Cubic Fe21In2P6 from first principles

The starting structure is that of Ni21In2P6 (Fm-3m), with Ni replaced by Fe.

Method
VASP relaxed the atoms and the lattice in PBE, with PBE PAW potentials (P, Fe_pv, In_d), a 520 eV cutoff, Gaussian smearing of 0.1 eV and 4×4×4 k-points along the computed cell's own vectors. The spins are collinear and spin–orbit coupling is left out, so no moment has an orbital part. An atom's moment is the part within a sphere round it, so the atoms' moments needn't add up to the cell's. In a test, such moments on V to Ni lay typically 0.2 to 0.4 μB from measured ordered moments.

Computing times, on virtual CPUs of a shared server
Method | k-points | Work | Runs | Total CPU time
PBE (VASP) | 4×4×4 | 1 cell of 29 atoms, relaxed | 3 | 1.7 h
A total includes any relaxation, mostly from another method's geometry, and further runs for band edges, spin states, other properties or references, whose cells and meshes can differ.

The PBE formation energy is against the pure elements, each relaxed by the same method, and has no fitted corrections. In a test on known compounds, such values lay typically 0.05 eV per atom from measured enthalpies, and over 0.18 in one case of ten. It doesn't show whether the crystal is stable against other compounds.

Results
Net spin moment of the 29-atom cell: PBE gives 41.93 μB
Formation energy: PBE gives −0.222 eV/atom
Volume: PBE gives 12.26 Å³ per atom

In PBE the state given has parallel spins, and no gap or one of under 0.1 eV. Its spins started with sizes of 3 μB on Fe. The crystal was relaxed from a start with parallel spins. No other order was tried, so the true one is left open. The relaxation kept the symmetry of the atoms and their starting spins. Any distortions of under 0.02 Å were then averaged out.

Structure
The crystal is cubic, Fm-3m (No. 225), with a = 11.246 Å. These and the sites are of the conventional cell, and the computed one has 29 atoms.

Element | Site | Position | Spin moment in PBE (μB)
P | 24e | 0, 0, 0.2739 | −0.07
Fe | 32f | 0.1168, 0.1168, 0.3832 | 1.58
Fe | 48h | 0, 0.1731, 0.1731 | 2.32
Fe | 4a | 0, 0, 0 | 2.94
In | 8c | 1/4, 1/4, 1/4 | −0.10